Relaxed structures: PbSi3C4

In PbSi3C4, one Pb atom in 4 was replaced by Ga or Ta. All runs used one cell of 32 atoms, in which the atoms and the lattice relaxed.

Ga substituting for Pb in PbSi3C4 (P3m1), 1 in 4, relaxed in PBE:
{"group": "P3m1", "cell": {"a": 6.412, "c": 10.74}, "sites": [["C", "1a", 0, 0, 0.5113], ["C", "1a", 0, 0, 0.9863], ["C", "1b", "1/3", "2/3", 0.7423], ["C", "1c", "2/3", "1/3", 0.2833], ["C", "3d", 0.0008, 0.5004, 0.5092], ["C", "3d", 0.1546, 0.3093, 0.2778], ["C", "3d", 0.3322, 0.1661, 0.7437], ["C", "3d", 0.5002, 0.0003, 0.9715], ["Ga", "1a", 0, 0, 0.1878], ["Pb", "3d", 0.0028, 0.5014, 0.1833], ["Si", "1a", 0, 0, 0.6868], ["Si", "1b", "1/3", "2/3", 0.919], ["Si", "1c", "2/3", "1/3", 0.4549], ["Si", "3d", 0.0002, 0.5001, 0.6865], ["Si", "3d", 0.1651, 0.3302, 0.4513], ["Si", "3d", 0.3281, 0.164, 0.9221]]}

Ta substituting for Pb in PbSi3C4 (P3m1), 1 in 4, relaxed in PBE:
{"group": "P3m1", "cell": {"a": 6.402, "c": 10.932}, "sites": [["C", "1a", 0, 0, 0.5148], ["C", "1a", 0, 0, 0.9781], ["C", "1b", "1/3", "2/3", 0.7407], ["C", "1c", "2/3", "1/3", 0.2843], ["C", "3d", 0.1507, 0.3013, 0.2875], ["C", "3d", 0.3329, 0.1665, 0.742], ["C", "3d", 0.5001, 0.0003, 0.5111], ["C", "3d", 0.5004, 0.0009, 0.9655], ["Pb", "3d", 0.0022, 0.5011, 0.1806], ["Si", "1a", 0, 0, 0.6876], ["Si", "1b", "1/3", "2/3", 0.9154], ["Si", "1c", "2/3", "1/3", 0.4532], ["Si", "3d", 0.1661, 0.3322, 0.458], ["Si", "3d", 0.3289, 0.1645, 0.9174], ["Si", "3d", 0.5003, 0.0005, 0.6861], ["Ta", "1a", 0, 0, 0.1893]]}
